PbHg2SSe2 (Cmc21)

This crystal was derived from MgHg2SSe2 (Cmc21) by replacing Mg by Pb.

Structure relaxed by PBEsol in the program VASP. Also run on that structure: the hybrid HSE06 (VASP). Relaxed separately: the machine-learned potential PET-MAD-S 1.6 and r2SCAN (VASP).

Computing times, on virtual CPUs of a shared Intel Xeon server
Method | k-points | One run
PBEsol (VASP) | 4×4×4 | 4.7 min on 1 CPU
r2SCAN (VASP) | 4×4×4 | 3.3 min on 8 CPUs
mBEEF (VASP) | 4×4×4 | 3.1 min on 8 CPUs
HSE06 (VASP) | 3×3×3 | 4.7 min on 16 CPUs
HSE12s (VASP) | 3×3×3 | 4.9 min on 16 CPUs
PET-MAD-S 1.6 | n/a | under 1 s on 1 CPU
One run is the wall time to compute the 12-atom cell from scratch, at fixed geometry with those k-points, plus any analysis of its bands, orbitals and charges, which differs between methods. Semilocal runs correct the energies, forces and stresses of HSE06 (VASP) and HSE12s (VASP) for a coarse k-mesh, and a single run's time leaves them out.

Spin-orbit coupling is left out of the properties listed below, though the crystal holds Hg and Pb. The formation energy's elemental references include the S8 molecule. The HSE06 k-mesh is coarse, which can put its gap about 0.1 eV off.

The crystal is orthorhombic, Cmc21 (No. 36), with a = 12.851 Å, b = 8.178 Å, c = 6.959 Å. Its sites are Pb 4a (0, 0.165, 0.973); S 4a (0, 0.194, 0.366); Se 8b (0.3216, 0.140, 0.364); Hg 8b (0.1649, 0.329, 0.485). Hg has 1 S at 2.53 and 3 Se at 2.65 to 2.68 Å; Pb has 2 S at 2.74 to 3.03 and 2 Se at 2.90 Å.

Band gap (eV): PBEsol gives 1.32, HSE06 gives 2.08, r2SCAN gives 1.57
Formation energy (eV/atom): PBEsol gives −0.213, PET-MAD-S 1.6 gives −0.313
Volume per atom (Å³): PBEsol gives 30.47, PET-MAD-S 1.6 gives 31.19, r2SCAN gives 31.21
Harmonic-mean hole mass (m_e): PBEsol gives 0.74, HSE06 gives 0.76
Mean electronic permittivity: PBEsol gives 9.31
Highest TO phonon at Γ (cm⁻¹): PBEsol gives 251, PET-MAD-S 1.6 gives 254, r2SCAN gives 251

In PBEsol the gap is nearly direct; the valence edge is mainly Se p and S p.

At 0 K, PBEsol finds almost no stiffness against one strain.